Crystal record: ScPd4ZnIn2 (Immm)

This crystal was derived from ScPd4ZnGa2 (P4/mmm) by rearranging the Sc and Ga atoms into a pattern of space group Immm, then replacing Ga by In.

Method
r2SCAN: meta-GGA DFT (VASP), gave the structure
PBEsol: plane-wave DFT (Quantum ESPRESSO), relaxed for itself
MACE-MPA-0: machine-learned potential, relaxed for itself

Computing times, on virtual CPUs of a shared Intel Xeon server
Method | k-points | One run
r2SCAN (VASP) | 5×5×5 | not given
r2SCAN (GPAW) | 5×5×5 | 1.9 h on 8 CPUs
PBEsol (Quantum ESPRESSO) | 5×5×5 | not given
MS1 (VASP) | 5×5×5 | not given
MACE-MPA-0 | n/a | under 1 s on 1 CPU
One run is the wall time to compute the 16-atom cell from scratch, at fixed geometry with those k-points, plus any analysis of its bands, orbitals and charges, which differs between methods.

The density of states is a broadened average over interpolated bands, and can be 20% or more from the value at the Fermi level itself.

Properties
Formation energy (eV/atom): r2SCAN gives −0.691, PBEsol gives −0.676, MACE-MPA-0 gives −0.644
Volume per atom (Å³): r2SCAN gives 16.71, PBEsol gives 16.25, MACE-MPA-0 gives 17.05
Bulk modulus (GPa): MACE-MPA-0 gives 108
Density of states within 0.4 eV of E_F (states/eV per atom): r2SCAN gives 0.34, PBEsol gives 0.36

It has no band gap in r2SCAN.

Stability
At 0 K, MACE-MPA-0 finds no imaginary vibration in a supercell of 32 atoms.

Structure
The crystal is orthorhombic (Immm). Its primitive cell in extended XYZ format, in Å:
16
Lattice="-4.5578 4.5578 0 -4.6386 -4.6386 0 4.5982 0.0404 6.3237" pbc="T T T"
Sc 0 0 0
Sc -2.319 -2.319 0
In -4.598 -0.04 0
In 0 0 3.13
In -4.598 -0.04 3.194
In -2.279 2.279 0
Zn -2.319 -2.319 3.102
Zn -2.279 2.279 3.221
Pd -4.596 -2.349 1.618
Pd -4.6 2.268 1.618
Pd -0.002 2.309 4.706
Pd 0.002 -2.309 4.706
Pd -6.907 -0.038 1.618
Pd -2.29 -0.042 1.618
Pd 2.309 -0.002 4.706
Pd -2.309 0.002 4.706